Relaxed structures from a DFT study of interstitial Ta in ZnInGaO4 (R3m)

They can include metastable forms and reference structures, such as a clean host or a free molecule. Learned potentials proposed many of the starting structures, and made any amorphous part.

A periodic cell (Ga25In25O100TaZn25, charge +3), relaxed in r2SCAN:
176
Lattice="-8.2766 -4.7785 8.5883 0 9.557 8.5883 -8.2766 4.7785 -8.5883" pbc="T T T"
Zn -8.259 4.76 -8.535
O -8.262 4.767 -6.07
Ga -9.921 3.816 -6.046
Ga -6.62 3.788 -6.049
Ga -8.286 6.675 -6.042
O -9.93 3.816 -4.106
O -6.641 3.784 -4.101
O -8.296 6.676 -4.089
In -9.925 1.902 -3.064
In -13.217 1.89 -3.01
In -6.628 1.882 -3.049
In -3.335 1.871 -3.006
In -5.029 4.727 -3.004
In -11.561 4.759 -3.009
In -8.287 4.757 -3.033
In -9.942 7.628 -3.016
In -6.704 7.644 -2.992
In -8.284 10.512 -3.005
O -11.565 2.848 -1.966
O -8.285 2.845 -1.971
O -4.993 2.821 -1.957
O -8.324 8.607 -1.952
O -9.923 5.715 -1.948
O -6.632 5.711 -1.945
Zn -9.929 0.023 -0.032
Zn -6.622 -0.002 0.029
Zn -8.299 2.848 -0.03
Zn -5.013 2.777 0.001
Zn -1.649 2.818 -0.029
Zn -14.905 2.851 0.035
Zn -11.578 2.856 -0.033
Zn -13.241 5.74 0.037
Zn -9.921 5.734 0.01
Zn -6.671 5.718 0.01
Zn -8.264 8.591 0.016
Zn -6.613 11.449 0.014
Zn -3.305 0.004 0.074
Zn -11.567 8.591 0.055
Zn -9.913 11.455 0.065
Zn -3.412 5.373 0.307
O -13.21 1.913 0.563
O -6.677 1.902 0.606
O -3.321 1.938 0.591
O -11.581 4.74 0.565
O -8.29 4.727 0.587
O -5.112 4.667 0.649
O -9.909 7.636 0.576
O -6.588 7.624 0.561
O -8.253 10.492 0.579
O -9.947 1.917 0.651
O -3.334 5.782 2.427
O -4.843 8.528 2.38
Ga -11.605 -0.961 2.524
Ga -8.249 -0.955 2.541
Ga -4.946 -0.97 2.548
O -13.251 -0.025 2.488
O -6.601 -0.015 2.543
O -3.302 0 2.508
Ga -13.303 1.871 2.479
Ga -6.61 1.882 2.541
O -14.92 2.87 2.476
Ga -14.899 4.774 2.548
Ga -11.588 4.841 2.48
Ga -8.285 4.791 2.525
O -13.261 5.745 2.475
O -9.92 5.744 2.489
Ga -6.579 7.638 2.536
Ga -13.239 7.655 2.545
Ga -9.909 7.653 2.538
O -11.575 8.589 2.515
O -8.233 8.581 2.523
Ga -11.578 10.503 2.541
Ga -8.257 10.496 2.534
Ga -4.939 10.474 2.535
O -6.586 11.43 2.524
O -9.915 11.456 2.516
Ga -9.924 1.902 2.568
Ga -3.313 1.903 2.568
O -4.977 2.843 2.593
O -1.663 2.847 2.581
Ga -5.023 4.748 2.623
Ga -1.642 4.746 2.611
O -6.637 5.737 2.559
O -9.927 -0.018 2.698
O -11.618 2.878 2.725
O -8.263 2.865 2.697
Ga -3.28 7.625 2.809
O -13.429 1.798 4.436
O -11.588 4.988 4.435
O -11.68 -0.991 4.489
O -8.168 -0.969 4.527
O -4.915 -0.991 4.492
O -6.559 1.818 4.528
O -3.314 1.888 4.524
O -14.917 4.784 4.475
O -4.932 4.792 4.53
O -1.699 4.805 4.516
O -8.297 4.868 4.49
O -13.244 7.661 4.497
O -9.914 7.674 4.484
O -6.547 7.673 4.486
O -4.955 10.43 4.485
O -11.584 10.508 4.481
O -8.269 10.503 4.476
O -9.879 1.875 4.587
O -3.286 7.628 4.643
In -11.851 3.014 5.048
In -9.927 -0.165 5.317
In -8.137 2.937 5.318
In -8.259 8.615 5.538
In -8.244 -2.902 5.607
In -6.523 -0.061 5.554
In -4.924 2.85 5.61
In -13.288 5.798 5.595
In -9.924 5.806 5.582
In -6.601 5.769 5.584
In -14.891 8.61 5.57
In -11.579 8.613 5.553
In -3.304 5.712 5.714
In -4.968 8.6 5.688
In -1.635 8.602 5.713
O -9.918 -1.929 6.583
O -6.605 3.814 6.585
O -13.361 3.885 6.568
O -14.931 6.721 6.636
O -11.578 6.703 6.642
O -8.254 6.729 6.63
O -13.227 9.551 6.639
O -9.922 9.567 6.616
O -6.604 -1.899 6.655
O -4.973 0.926 6.657
O -3.297 3.79 6.672
O -4.977 6.679 6.691
O -1.63 6.674 6.687
O -6.639 9.563 6.654
O -3.307 9.569 6.691
O -11.554 0.639 6.791
O -8.699 1.195 6.769
O -9.651 3.943 6.79
Ta -10.444 2.199 7.131
Zn -13.272 3.838 8.524
Zn -6.58 3.839 8.562
Zn -11.599 6.737 8.597
Zn -8.225 6.772 8.588
Zn -13.243 9.534 8.597
Zn -8.248 0.934 8.74
O -11.403 2.752 8.682
Zn -4.968 6.682 8.662
Zn -9.674 4.082 8.892
O -6.62 -0.009 9.147
O -13.209 5.713 9.148
O -8.289 -2.879 9.161
O -9.903 -0.077 9.228
O -8.199 2.871 9.226
O -4.968 2.877 9.161
O -6.651 5.728 9.179
O -3.305 5.728 9.167
O -9.909 5.908 9.233
O -14.884 8.573 9.165
O -11.552 8.635 9.174
O -4.975 8.605 9.168
O -1.648 8.596 9.167
O -8.3 8.65 9.194
O -9.987 3.813 11.011
O -8.285 0.955 11.108
O -11.599 6.696 11.144
O -4.963 6.679 11.094
Ga -8.245 2.863 11.196
O -6.612 3.834 11.165
Ga -6.617 5.736 11.154
Ga -9.936 5.793 11.207
O -8.263 6.707 11.178
O -8.324 2.885 13.102
O -9.93 5.692 13.115
O -6.607 5.742 13.11
O -8.243 4.778 15.259

A periodic cell (Ga25In25O100TaZn25, charge +5), relaxed in r2SCAN:
176
Lattice="-8.2766 -4.7785 8.5883 0 9.557 8.5883 -8.2766 4.7785 -8.5883" pbc="T T T"
Ga -9.928 3.83 -6.066
Ga -6.627 3.834 -6.096
O -8.286 4.804 -6.104
Ga -8.275 6.705 -6.068
O -6.634 3.829 -4.158
O -9.925 3.824 -4.118
O -8.255 6.72 -4.121
In -9.924 1.901 -3.064
In -6.63 1.917 -3.11
In -3.327 1.907 -3.109
In -8.257 4.777 -3.085
In -4.987 4.784 -3.111
In -13.223 1.894 -3.005
In -11.542 4.727 -2.999
In -9.874 7.646 -2.998
In -6.615 7.664 -3.022
In -8.261 10.529 -2.96
O -4.98 2.871 -2.052
O -11.576 2.859 -1.958
O -8.271 2.874 -2.01
O -6.623 5.733 -2.001
O -9.943 5.751 -1.995
O -8.275 8.61 -1.947
Zn -1.709 2.791 -0.059
Zn -8.268 2.87 -0.072
Zn -4.996 2.858 -0.142
Zn -6.627 5.743 -0.057
Zn -3.408 5.742 -0.061
Zn -13.245 0.009 0.013
Zn -0.017 0.017 0.013
Zn -11.534 2.764 0.001
Zn -9.812 5.742 -0.018
Zn -8.276 8.603 0.037
Zn -4.968 8.594 0.015
Zn -9.937 11.482 0.038
Zn -6.621 11.476 0.032
Zn -12.922 5.595 0.283
O -13.243 1.948 0.546
O -3.393 1.923 0.544
O -5.001 4.716 0.541
O -9.982 7.637 0.519
O -8.288 10.515 0.543
O -9.857 1.905 0.58
O -6.597 1.933 0.579
O -11.365 4.663 0.598
O -8.221 4.743 0.583
O -6.622 7.618 0.56
Ga -3.302 1.891 2.437
O -14.907 2.936 2.411
Ga -4.98 4.811 2.433
O -13.191 5.717 2.416
O -11.632 8.582 2.434
Ga -11.6 -0.955 2.501
Ga -8.303 -0.933 2.517
Ga -4.944 -0.924 2.526
O -13.248 0.022 2.482
O -9.944 0 2.524
Ga -13.249 1.926 2.516
Ga -9.929 1.89 2.52
Ga -6.638 1.907 2.465
O -11.569 2.845 2.532
Ga -8.241 4.794 2.528
O -9.883 5.742 2.54
Ga -9.943 7.651 2.524
Ga -6.619 7.656 2.524
Ga -3.304 7.65 2.522
O -8.289 8.591 2.469
O -4.954 8.592 2.486
Ga -11.593 10.509 2.523
Ga -8.281 10.516 2.502
Ga -4.965 10.515 2.493
O -9.952 11.473 2.467
O -6.624 11.474 2.466
O -3.304 0.032 2.562
O -1.693 2.837 2.596
Ga -11.493 4.734 2.609
Ga -1.742 4.735 2.611
Ga -14.898 4.809 2.566
O -6.593 5.736 2.565
O -3.359 5.731 2.597
Ga -13.251 7.646 2.604
O -6.62 0.024 2.663
O -8.257 2.866 2.675
O -4.954 2.886 2.811
O -11.613 -0.961 4.443
O -8.288 10.516 4.438
O -4.976 10.514 4.431
O -8.337 -0.953 4.488
O -4.904 -0.939 4.512
O -13.272 1.947 4.456
O -9.969 1.87 4.487
O -3.375 1.916 4.517
O -6.53 1.962 4.531
O -4.994 4.737 4.513
O -14.905 4.828 4.474
O -11.59 4.791 4.51
O -8.235 4.841 4.512
O -1.68 4.772 4.544
O -13.277 7.634 4.492
O -9.959 7.666 4.47
O -6.625 7.666 4.472
O -3.286 7.662 4.471
O -11.592 10.495 4.469
Ta -4.897 2.921 5.168
In -6.634 -0.095 5.373
In -8.372 2.917 5.361
In -9.99 -0.025 5.522
In -8.29 8.629 5.524
In -4.968 8.634 5.504
In -8.299 -2.88 5.57
In -11.617 2.871 5.566
In -13.246 5.744 5.622
In -9.946 5.775 5.577
In -6.651 5.816 5.59
In -3.288 5.798 5.591
In -14.899 8.607 5.623
In -11.591 8.609 5.577
In -1.65 8.614 5.569
O -4.995 1.175 6.548
O -6.451 3.693 6.513
O -3.524 3.707 6.489
O -9.956 -1.905 6.59
O -6.622 -1.873 6.595
O -11.601 0.949 6.588
O -8.186 1.018 6.635
O -13.249 3.823 6.628
O -9.905 3.821 6.587
O -14.896 6.7 6.647
O -11.588 6.706 6.628
O -8.287 6.718 6.629
O -4.965 6.684 6.592
O -1.655 6.702 6.642
O -13.238 9.561 6.629
O -9.926 9.571 6.609
O -6.621 9.574 6.578
O -3.325 9.572 6.587
In -6.599 1.948 7.711
Zn -3.338 3.819 8.532
Zn -6.621 9.573 8.517
Zn -3.315 9.559 8.532
Zn -6.624 -1.908 8.566
Zn -9.951 3.837 8.554
Zn -11.587 6.697 8.6
Zn -8.344 6.797 8.586
Zn -4.909 6.802 8.568
Zn -9.934 9.561 8.565
Zn -8.588 0.776 8.785
Zn -6.617 4.181 8.917
O -6.607 0.139 9.03
O -8.164 2.835 9.029
O -8.306 -2.814 9.138
O -11.567 2.831 9.139
O -5.063 2.83 9.072
O -13.234 5.725 9.126
O -9.907 5.729 9.137
O -3.351 5.711 9.106
O -14.911 8.626 9.125
O -11.578 8.615 9.133
O -1.688 8.63 9.146
O -10.156 -0.118 9.214
O -6.618 5.998 9.189
O -8.253 8.677 9.167
O -4.977 8.679 9.169
O -8.334 0.933 10.984
O -9.888 3.794 11.008
O -6.625 3.881 11.016
Ga -9.929 5.732 11.107
O -11.578 6.687 11.071
O -8.294 6.726 11.122
O -4.942 6.736 11.127
Ga -8.27 2.86 11.171
Ga -6.62 5.852 11.205
O -9.927 5.708 13.048
O -8.251 2.848 13.072
O -6.62 5.742 13.103
O -8.29 4.786 15.216

A periodic cell (Ga25In25O100TaZn25, charge +4, atomic moments summing to 0.8 μB), relaxed in r2SCAN:
176
Lattice="-8.2766 -4.7785 8.5883 0 9.557 8.5883 -8.2766 4.7785 -8.5883" pbc="T T T"
Zn -8.262 4.767 -8.543
Ga -9.928 3.82 -6.061
Ga -6.629 3.79 -6.064
O -8.266 4.776 -6.084
Ga -8.288 6.683 -6.053
O -9.937 3.826 -4.125
O -6.649 3.787 -4.118
O -8.292 6.687 -4.101
In -9.933 1.911 -3.088
In -6.633 1.883 -3.068
In -8.295 4.764 -3.055
In -13.226 1.898 -3.037
In -3.343 1.862 -3.004
In -5.046 4.712 -3.006
In -11.567 4.77 -3.036
In -9.934 7.638 -3.022
In -6.688 7.634 -2.988
In -8.279 10.514 -3.005
O -5.001 2.821 -1.957
O -11.575 2.858 -1.996
O -8.289 2.852 -2.001
O -9.927 5.72 -1.964
O -8.297 8.607 -1.957
O -6.637 5.71 -1.95
Zn -11.591 2.868 -0.072
Zn -8.299 2.863 -0.074
Zn -6.642 0.013 0.027
Zn -14.894 2.837 0.015
Zn -5.031 2.775 0.001
Zn -13.216 5.747 0.016
Zn -9.923 5.74 -0.01
Zn -6.688 5.722 0.009
Zn -11.571 8.594 0.048
Zn -8.258 8.599 0.014
Zn -6.609 11.451 0.012
Zn -3.312 0.009 0.072
Zn -9.916 11.46 0.062
Zn -3.449 5.4 0.308
O -6.57 7.628 0.544
O -13.199 1.917 0.564
O -9.95 1.921 0.597
O -6.708 1.923 0.617
O -3.329 1.954 0.578
O -11.572 4.736 0.565
O -8.302 4.718 0.595
O -5.127 4.667 0.643
O -9.906 7.639 0.562
O -8.252 10.499 0.568
O -3.336 5.78 2.422
O -4.833 8.526 2.361
Ga -4.955 -0.961 2.534
Ga -11.623 -0.95 2.524
Ga -8.256 -0.939 2.545
O -13.263 -0.018 2.488
O -6.612 -0.004 2.528
O -3.31 0.009 2.494
Ga -13.3 1.865 2.476
Ga -9.947 1.92 2.481
Ga -6.624 1.887 2.545
Ga -3.315 1.914 2.55
O -14.907 2.859 2.499
O -1.662 2.874 2.534
Ga -8.299 4.806 2.524
Ga -11.576 4.85 2.476
O -13.24 5.746 2.499
O -6.644 5.741 2.546
O -9.926 5.759 2.488
Ga -6.575 7.643 2.528
Ga -13.244 7.659 2.535
Ga -9.908 7.667 2.524
O -11.58 8.592 2.501
O -8.227 8.585 2.505
Ga -11.583 10.51 2.527
Ga -8.259 10.502 2.52
Ga -4.939 10.475 2.528
O -6.583 11.433 2.506
O -9.919 11.46 2.503
O -4.991 2.847 2.587
Ga -5.032 4.75 2.624
Ga -14.866 4.76 2.57
Ga -1.637 4.763 2.592
O -11.598 2.872 2.733
O -9.942 0.045 2.764
O -8.32 2.852 2.762
Ga -3.275 7.626 2.81
O -11.699 -1.001 4.486
O -8.176 -0.952 4.524
O -4.934 -0.975 4.478
O -13.39 1.791 4.452
O -6.573 1.824 4.525
O -3.307 1.906 4.502
O -14.887 4.772 4.498
O -4.934 4.802 4.528
O -1.685 4.813 4.502
O -8.294 4.897 4.486
O -11.558 4.966 4.452
O -13.249 7.66 4.486
O -9.915 7.687 4.47
O -6.544 7.683 4.477
O -4.959 10.428 4.477
O -11.593 10.514 4.463
O -8.273 10.51 4.458
O -3.287 7.633 4.64
O -9.983 1.941 4.794
In -11.846 3.016 5.04
In -9.948 -0.181 5.288
In -8.128 2.97 5.288
In -11.585 8.624 5.533
In -8.257 8.626 5.521
In -8.249 -2.903 5.594
In -6.537 -0.049 5.569
In -4.921 2.862 5.598
In -13.267 5.797 5.6
In -9.915 5.836 5.581
In -6.593 5.788 5.584
In -14.893 8.606 5.565
In -3.298 5.717 5.709
In -4.972 8.606 5.691
In -1.634 8.6 5.709
O -13.238 3.82 6.549
O -9.928 -1.919 6.574
O -6.611 -1.901 6.64
O -4.97 0.94 6.641
O -6.614 3.825 6.576
O -14.913 6.705 6.63
O -11.574 6.715 6.638
O -8.254 6.743 6.63
O -13.229 9.558 6.623
O -9.927 9.574 6.587
O -3.291 3.795 6.662
O -4.973 6.685 6.689
O -1.624 6.674 6.682
O -6.648 9.574 6.652
O -3.308 9.568 6.689
O -11.557 0.717 6.752
O -8.597 1.142 6.784
O -9.713 3.917 6.753
Ta -10.303 2.126 7.168
Zn -13.227 3.814 8.535
Zn -9.94 9.579 8.513
Zn -9.93 -1.943 8.553
Zn -6.595 3.841 8.555
Zn -11.608 6.755 8.596
Zn -8.228 6.797 8.588
Zn -13.244 9.545 8.578
O -11.333 2.719 8.687
Zn -4.973 6.69 8.66
Zn -8.177 0.899 8.772
Zn -9.714 4.112 8.895
O -13.2 5.7 9.131
O -8.286 -2.862 9.151
O -9.915 -0.021 9.171
O -6.561 -0.035 9.167
O -8.253 2.864 9.171
O -4.978 2.874 9.151
O -6.667 5.734 9.167
O -3.312 5.73 9.156
O -9.913 5.932 9.23
O -14.88 8.58 9.15
O -4.993 8.619 9.156
O -1.651 8.605 9.156
O -11.547 8.655 9.184
O -8.329 8.674 9.207
O -9.985 3.823 11.009
O -8.258 0.945 11.077
O -6.63 3.827 11.12
Ga -6.624 5.738 11.137
O -11.603 6.707 11.131
O -4.972 6.686 11.081
Ga -8.255 2.86 11.179
Ga -9.939 5.807 11.211
O -8.27 6.724 11.175
O -8.322 2.876 13.09
O -9.937 5.695 13.114
O -6.615 5.733 13.089
O -8.242 4.778 15.249

A periodic cell (Ga9In9O36TaZn9, charge +5), relaxed in HSE06:
64
Lattice="-4.966 -8.6013 0 4.966 -8.6013 0 -1.6553 -4.7785 8.5883" pbc="T T T"
Zn 1.378 -8.698 0.146
Zn -4.642 -8.668 0.176
Zn -1.657 -14.009 0.305
O 3.345 -9.443 0.4
O 1.775 -6.706 0.363
O -0.076 -15.3 0.45
O 1.686 -12.395 0.482
O -1.698 -6.654 0.491
O -0.041 -3.762 0.493
O -1.642 -12.205 0.614
O -3.156 -9.625 0.63
O -0.139 -9.626 0.608
O 0.016 -17.186 2.427
O -1.667 -14.287 2.404
Ga 1.649 -12.413 2.392
Ga 3.321 -9.489 2.391
O 1.659 -8.576 2.372
O 0.05 -5.731 2.362
Ga 0.023 -3.825 2.39
Ga -0.018 -15.272 2.52
O 1.623 -14.313 2.509
Ga -1.645 -6.666 2.457
Ga -1.667 -12.344 2.577
O -3.344 -11.473 2.592
O 0.034 -11.462 2.648
Ga -3.271 -9.567 2.598
Ga -0.032 -9.54 2.56
O -1.656 -8.56 2.591
Ga 1.666 -6.674 2.555
O 3.322 -11.406 2.663
O -1.681 -18.175 4.419
O -0.076 -15.278 4.435
O -1.589 -6.609 4.432
O -0.098 -3.824 4.439
O -3.305 -15.283 4.454
O -1.685 -12.455 4.489
O 1.782 -12.369 4.454
O -3.359 -9.556 4.519
O 0.064 -9.48 4.483
Ta 3.379 -11.393 5.093
In 1.648 -14.389 5.289
In -0.066 -11.405 5.325
In 0.007 -17.159 5.545
In -1.683 -14.326 5.529
In -1.652 -8.561 5.498
In 0.02 -5.744 5.54
In -3.293 -11.443 5.568
In 1.639 -8.539 5.572
O -5.191 -10.609 6.427
O 1.839 -10.629 6.433
O -1.63 -10.481 6.539
O -3.309 -7.575 6.494
O -1.672 -4.524 6.511
O -1.651 -16.244 6.551
O -3.34 -13.348 6.557
O 0.114 -13.302 6.567
O -0.014 -7.615 6.585
In 1.686 -12.36 7.618
Zn -0.026 -19.103 8.447
Zn -3.301 -7.599 8.422
Zn -1.634 -16.229 8.504
Zn -3.314 -13.335 8.531
Zn -1.672 -10.479 8.506
Zn -0.025 -7.624 8.53

A periodic cell (Ga9In9O36TaZn9, charge +4, net moment 1 μB), relaxed in HSE06:
64
Lattice="-4.966 -8.6013 0 4.966 -8.6013 0 -1.6553 -4.7785 8.5883" pbc="T T T"
Zn 3.245 -11.402 0.023
Zn 4.908 -8.522 0.023
Zn 1.698 -8.587 0.179
Zn -1.746 -8.828 0.261
Zn 0.184 -5.486 0.262
O -0.007 -15.192 0.536
O -1.668 -12.379 0.522
O 1.598 -12.411 0.535
O -3.431 -9.588 0.62
O 0.011 -9.617 0.61
O 3.317 -9.523 0.585
O 1.746 -6.612 0.61
O -0.001 -3.647 0.619
O 1.777 -14.367 2.321
Ga -1.668 -12.378 2.396
O -1.673 -8.47 2.361
O -0.089 -5.727 2.362
O -0.04 -17.107 2.512
Ga 0.047 -15.22 2.472
Ga 1.65 -12.442 2.472
O 3.241 -11.424 2.511
Ga -0.004 -9.509 2.531
Ga 3.297 -9.511 2.549
Ga -3.366 -9.431 2.519
O 1.642 -8.555 2.472
Ga 1.645 -6.652 2.531
Ga -0.103 -3.78 2.518
O -1.639 -14.234 2.715
O -0.046 -11.475 2.714
O -3.312 -11.429 2.725
Ga -1.645 -6.657 2.797
O -0.072 -9.403 4.432
O -3.264 -9.316 4.432
O 1.519 -6.647 4.432
O -0.152 -3.926 4.432
O -1.658 -18.119 4.468
O 0.141 -15.21 4.456
O 1.689 -12.529 4.456
O -1.663 -6.647 4.617
O -1.718 -12.349 4.83
In -3.582 -11.273 4.971
In -1.656 -14.464 5.182
In 0.146 -11.345 5.182
In 1.64 -8.553 5.525
In -0.015 -17.128 5.555
In 3.273 -11.434 5.556
In 1.66 -14.299 5.665
In -1.663 -8.525 5.661
In -0.036 -5.708 5.661
O -1.67 -16.17 6.501
O -4.961 -10.476 6.496
O 1.617 -10.479 6.501
O 0.015 -7.615 6.614
O -3.254 -13.602 6.719
O -1.401 -10.393 6.719
O -3.351 -7.595 6.654
O -1.685 -4.71 6.654
O -0.3 -13.166 6.757
Ta -2.005 -12.183 7.052
Zn -0.006 -19.073 8.477
Zn -1.649 -16.226 8.456
Zn 1.674 -10.47 8.456
Zn -0.005 -7.605 8.534
O -3.045 -11.584 8.566

A periodic cell (Ga9In9O36TaZn9, charge +3), relaxed in HSE06:
64
Lattice="-4.966 -8.6013 0 4.966 -8.6013 0 -1.6553 -4.7785 8.5883" pbc="T T T"
Zn -0.059 -17.127 0.034
Zn 3.249 -11.398 0.034
Zn 1.658 -8.566 0.113
Zn -1.723 -8.855 0.255
Zn 0.22 -5.49 0.255
O 0 -15.2 0.536
O 1.609 -12.413 0.535
O -1.662 -12.383 0.609
O -3.422 -9.59 0.618
O 0.027 -9.633 0.618
O 3.281 -9.502 0.555
O 1.767 -6.619 0.617
O 0.006 -3.652 0.617
O 1.783 -14.37 2.327
O -1.666 -8.472 2.354
O -0.084 -5.73 2.354
O -0.046 -17.122 2.48
Ga 0.05 -15.235 2.472
Ga -1.647 -12.39 2.529
Ga 1.665 -12.437 2.472
O 3.251 -11.411 2.479
Ga 0.007 -9.517 2.533
Ga 3.28 -9.501 2.528
Ga -3.367 -9.444 2.523
O 1.633 -8.55 2.485
Ga 1.657 -6.659 2.533
Ga -0.093 -3.772 2.523
O -1.627 -14.293 2.691
O 0.011 -11.457 2.691
O -3.336 -11.415 2.732
Ga -1.638 -6.661 2.802
O -1.682 -18.104 4.445
O -0.082 -9.412 4.438
O -3.282 -9.297 4.427
O 1.521 -6.635 4.437
O -0.177 -3.919 4.427
O 0.15 -15.231 4.454
O 1.712 -12.526 4.454
O -1.619 -12.408 4.597
O -1.653 -6.652 4.622
In -3.578 -11.275 5.019
In -1.643 -14.448 5.198
In 0.136 -11.366 5.199
In 1.63 -8.548 5.521
In -0.028 -17.128 5.56
In 3.267 -11.423 5.56
In 1.658 -14.298 5.663
In -1.668 -8.536 5.668
In -0.029 -5.697 5.668
O -1.68 -16.167 6.513
O 1.609 -10.472 6.513
O -5.073 -10.412 6.522
O 0.013 -7.613 6.63
O -0.346 -13.14 6.689
O -3.349 -7.589 6.661
O -1.689 -4.715 6.661
O -3.236 -13.661 6.754
O -1.342 -10.377 6.754
Ta -2.109 -12.123 7.024
Zn -3.279 -19.056 8.477
Zn -0.004 -19.074 8.481
Zn -1.657 -16.247 8.477
Zn -4.944 -16.221 8.56
O -3.1 -11.552 8.552

A periodic cell (Ga9In9O36TaZn9, charge +2, net moment 1 μB), relaxed in HSE06:
64
Lattice="-4.966 -8.6013 0 4.966 -8.6013 0 -1.6553 -4.7785 8.5883" pbc="T T T"
Zn -0.308 -11.67 0.188
Zn 1.673 -8.239 0.195
O 0.228 -9.692 0.277
Zn -1.366 -3.037 0.315
O 1.623 -12.307 0.395
O 3.193 -9.592 0.393
O 0.002 -15.294 0.547
O -3.317 -9.551 0.525
O -1.663 -6.688 0.524
O -1.845 -12.534 0.663
O 1.655 -6.471 0.662
O 0.182 -3.928 0.682
O -1.571 -8.649 2.343
O -0.03 -11.453 2.378
O 3.32 -11.473 2.411
O 1.629 -8.581 2.373
O -0.045 -17.238 2.483
Ga 0.002 -15.291 2.481
O 1.664 -14.277 2.479
Ga 1.638 -12.386 2.526
Ga -3.286 -9.554 2.479
Ga 3.271 -9.559 2.53
Ga -1.645 -6.711 2.479
Ga -1.707 -12.427 2.609
O -3.31 -11.435 2.623
Ga 0.026 -9.571 2.615
Ga 1.634 -6.641 2.609
O -0.028 -5.749 2.625
Ga 0.054 -3.852 2.648
O -1.647 -14.338 2.69
O -3.337 -15.374 4.524
O 0.05 -15.317 4.463
O -4.985 -12.41 4.539
O -1.596 -12.356 4.525
O 1.622 -12.325 4.45
O 0.028 -9.571 4.494
O 3.209 -9.574 4.452
O -3.238 -9.497 4.453
O -1.671 -6.78 4.453
In -0.025 -17.299 5.277
In -1.697 -14.308 5.34
In 1.728 -14.261 5.278
In -1.623 -8.618 5.544
In -3.307 -11.455 5.58
In 3.31 -11.467 5.61
In 0.007 -11.441 5.607
In 1.636 -8.618 5.608
In -0.008 -5.741 5.578
O -3.273 -13.4 6.566
O -4.963 -10.451 6.556
O -1.655 -10.488 6.613
O 1.658 -10.512 6.63
O -0.02 -7.655 6.613
O -1.705 -4.809 6.555
O -1.522 -16.211 6.671
O 0.037 -13.508 6.67
O -3.443 -7.57 6.772
Ta 0.051 -15.315 7.664
Zn -3.293 -13.39 8.529
Zn -4.966 -10.511 8.521
Zn -1.657 -4.78 8.518
Zn -3.284 -19.131 8.565
Zn -1.688 -10.514 8.558
Zn -0.016 -7.616 8.559

A periodic cell (Ga9In9O36TaZn9, charge +1, net moment 2 μB), relaxed in HSE06:
64
Lattice="-4.966 -8.6013 0 4.966 -8.6013 0 -1.6553 -4.7785 8.5883" pbc="T T T"
Zn 3.278 -5.725 0.005
Zn -1.611 -3.154 0.142
Zn -4.642 -8.435 0.272
Zn 1.334 -8.4 0.279
O 1.603 -12.466 0.533
O -1.665 -6.72 0.518
O 0.048 -15.159 0.574
O -1.682 -12.433 0.561
O -3.222 -9.667 0.634
O -0.089 -9.616 0.607
O 3.3 -8.969 0.552
O 1.596 -6.559 0.604
O 0.089 -3.878 0.595
O 3.349 -11.337 2.28
O 0.056 -17.217 2.446
Ga 1.642 -12.288 2.42
Ga -1.579 -6.746 2.431
Ga -0.079 -15.287 2.466
O -1.7 -14.326 2.476
Ga -1.67 -12.446 2.525
O -0.058 -11.478 2.479
Ga 3.303 -9.454 2.545
O -1.666 -8.631 2.521
O 1.593 -8.581 2.487
O -0.017 -5.701 2.523
O 1.681 -14.307 2.558
Ga -3.274 -9.615 2.586
Ga -0.047 -9.591 2.579
Ga 1.618 -6.642 2.576
Ga -0.001 -3.815 2.56
O -3.309 -11.515 2.679
O 1.703 -12.134 4.314
O -0.184 -15.398 4.363
O -1.482 -6.815 4.373
O -1.667 -18.15 4.454
O -3.317 -15.322 4.491
O -1.575 -12.505 4.536
O 0.013 -9.592 4.494
O -3.319 -9.548 4.512
O -0.116 -3.866 4.519
In 1.672 -14.285 4.654
In -0.025 -17.22 5.515
In -3.31 -11.509 5.509
In 0.011 -11.479 5.542
In -1.634 -8.636 5.509
In 0.003 -5.791 5.537
In -1.685 -14.395 5.56
In 3.299 -11.439 5.566
In 1.646 -8.631 5.556
O -1.655 -16.285 6.602
O -3.339 -13.406 6.581
O 1.647 -10.584 6.624
O -4.963 -10.531 6.56
O -1.662 -10.544 6.568
O -0.016 -7.682 6.591
O -3.314 -7.703 6.653
O -0.068 -13.549 6.905
O -1.599 -4.951 6.913
Ta 1.648 -14.394 7.251
Zn -3.325 -13.433 8.54
Zn -4.931 -10.506 8.495
Zn -1.678 -10.5 8.516
Zn 0.017 -7.684 8.536
Zn -1.718 -16.264 8.559

A periodic cell (Ga9In9O36TaZn9, charge +5), relaxed in DD-RSH-CAM:
64
Lattice="-4.966 -8.6013 0 4.966 -8.6013 0 -1.6553 -4.7785 8.5883" pbc="T T T"
Zn 1.42 -8.696 0.2
Zn -4.711 -8.699 0.299
O 1.792 -6.717 0.344
O -0.102 -15.307 0.449
Zn -1.667 -14.032 0.42
O 3.337 -9.434 0.413
O 1.676 -12.399 0.483
O -1.689 -6.652 0.497
O -0.027 -3.77 0.494
O -1.646 -12.212 0.632
O -3.164 -9.618 0.638
O -0.126 -9.614 0.606
O 0.009 -17.184 2.424
O -1.674 -14.294 2.437
Ga 1.648 -12.413 2.384
Ga 3.314 -9.499 2.415
O 1.661 -8.569 2.386
O 0.056 -5.73 2.361
Ga 0.028 -3.823 2.381
Ga -0.016 -15.273 2.546
O 1.615 -14.322 2.476
Ga -1.643 -6.666 2.451
Ga -1.671 -12.329 2.586
O -3.344 -11.466 2.59
O 0.029 -11.454 2.636
O 3.328 -11.405 2.614
Ga -3.262 -9.568 2.602
Ga -0.037 -9.537 2.552
O -1.654 -8.559 2.58
Ga 1.653 -6.675 2.596
O -1.667 -18.192 4.409
O -0.065 -15.279 4.442
O 1.797 -12.373 4.402
O -1.598 -6.608 4.423
O -0.104 -3.817 4.425
O -3.305 -15.28 4.471
O -1.682 -12.451 4.485
O -3.353 -9.548 4.51
O 0.056 -9.479 4.471
Ta 3.374 -11.406 5.084
In 1.655 -14.383 5.296
In -0.064 -11.402 5.299
In -1.675 -14.321 5.537
In -1.649 -8.558 5.496
In 0.009 -5.733 5.545
In 0.01 -17.165 5.55
In -3.295 -11.44 5.558
In 1.64 -8.547 5.567
O 1.84 -10.651 6.359
O -5.188 -10.613 6.415
O -1.649 -16.248 6.542
O -3.338 -13.339 6.545
O 0.156 -13.276 6.528
O -1.63 -10.484 6.52
O -3.307 -7.578 6.495
O -1.703 -4.498 6.462
O -0.013 -7.613 6.571
In 1.697 -12.321 7.599
Zn -3.3 -7.62 8.434
Zn -0.033 -19.116 8.467
Zn -1.648 -16.223 8.51
Zn -3.319 -13.34 8.534
Zn -1.667 -10.483 8.497
Zn -0.012 -7.617 8.528
